CdHgZn3S5 (Pm)

This crystal was derived from Hg2Zn3S5 (R3m; itself made from ZnS by substitution) by replacing 50% of the Hg by Cd in an ordered pattern.

The geometry is from PBEsol (VASP, 450 eV cutoff) under symmetry constraints. Single-point runs followed with the hybrid HSE06 (VASP). Values from the machine-learned potential SevenNet-l3i5 follow a separate relaxation.

Computing times, on virtual CPUs of a shared Intel Xeon server
Method | k-points | One run
PBEsol (VASP) | 5×3×1 | 5 min on 1 CPU
r2SCAN (VASP) | 5×3×1 | 3.6 min on 4 CPUs
M06-SX (VASP) | 3×2×1 | 3.7 min on 12 CPUs
HSE06 (VASP) | 3×2×1 | 3.4 min on 12 CPUs
SevenNet-l3i5 | n/a | under 1 s on 1 CPU
One run is the wall time to compute the 20-atom cell from scratch, at fixed geometry with those k-points, plus any analysis of its bands, orbitals and charges, which differs between methods.

Spin-orbit coupling is left out of the properties listed below, though the crystal holds Hg. The formation energy's elemental references include the S8 molecule.

The crystal is monoclinic (Pm). Its primitive cell in POSCAR format:
CdHgZn3S5
1.0
0 -3.9148 0
-6.7631 0 0.0017
2.2584 0 -16.2289
S Zn Cd Hg
10 6 2 2
Direct
0 0.3172 0.9495
0.5 0.818 0.9492
0 0.9197 0.7602
0.5 0.421 0.7632
0.5 0.0127 0.5419
0 0.5134 0.5414
0 0.7848 0.3566
0.5 0.2841 0.354
0 0.0468 0.1356
0.5 0.5445 0.135
0 0.2667 0.8064
0.5 0.7707 0.8061
0.5 0.9677 0.3994
0 0.4633 0.399
0 0.9985 0.9936
0.5 0.4992 0.993
0 0.8681 0.6053
0.5 0.2331 0.1991
0.5 0.3698 0.6093
0 0.7341 0.2025

Method | Band gap (eV) | Formation energy (eV/atom) | Volume per atom (Å³) | Harmonic-mean electron mass (m_e)
PBEsol | 0.90 | −0.612 | 21.48 | 0.119
HSE06 | 2.11 | n/a | n/a | n/a
SevenNet-l3i5 | n/a | −0.611 | 22.68 | n/a

In PBEsol the gap is direct in this ordered cell; the valence edge is mainly S p; the conduction edge is mainly S s and Zn s.